Fe2RhPd (P4/mmm)

This crystal was built from Fe2CoPd (P4/mmm; itself made from CoFe by substitution) by replacing Co by Rh.

How was it computed?
VASP relaxed the cell in PBE, with PBE PAW potentials (Fe, Rh_pv, Pd), a 450 eV cutoff, Gaussian smearing of 0.1 eV. A copy was also relaxed with the machine-learned potential MACE-MPA-0.

Computing times, on virtual CPUs of a shared server
Method | k-points | One run
PBE (VASP) | 14×14×6 | 3.7 min on 1 CPU
MACE-MPA-0 | n/a | under 1 s on 1 CPU
One run is the wall time to compute the 4-atom cell from scratch, at fixed geometry with those k-points, plus any analysis of its bands, orbitals and charges, which differs between methods.

The density of states is a broadened average over interpolated bands, and can be 20% or more from the value at the Fermi level itself. The Fermi velocity is from interpolated bands, which at times puts it 10 to 20% too low. Bulk Fe2RhPd was computed with parallel spins. At its relaxed geometry under PBE, the lower of two antiparallel starts ends about 25 meV per magnetic atom lower, so the moment, gap and stability given are not the ground state's.

Where are the atoms?
The crystal is tetragonal (P4/mmm). Its primitive cell in JSON:
{"lattice_angstrom": [[2.7241, 0.0, 0.0], [0.0, 2.7241, 0.0], [0.0, 0.0, 7.3319]], "species": ["Fe", "Fe", "Rh", "Pd"], "fractional": [[0.0, 0.0, 0.7436], [0.0, 0.0, 0.2564], [0.5, 0.5, 0.5], [0.5, 0.5, 0.0]]}

What is known of its stability?
At 0 K, MACE-MPA-0 finds no imaginary vibration in a supercell of 64 atoms.

What does the calculation predict?
Property | Method and value
Formation energy (eV/atom) | PBE gives −0.027, MACE-MPA-0 gives −0.027
Spin moment per atom (μB) | PBE gives 1.69
Volume per atom (Å³) | PBE gives 13.60, MACE-MPA-0 gives 13.81
Bulk modulus (GPa) | MACE-MPA-0 gives 162
Density of states at E_F (states/eV per atom) | PBE gives 1.06
Mean Fermi velocity (10⁵ m/s) | PBE gives 3.2

It has no band gap in PBE, and the states at the Fermi level are mainly Fe d and Rh d.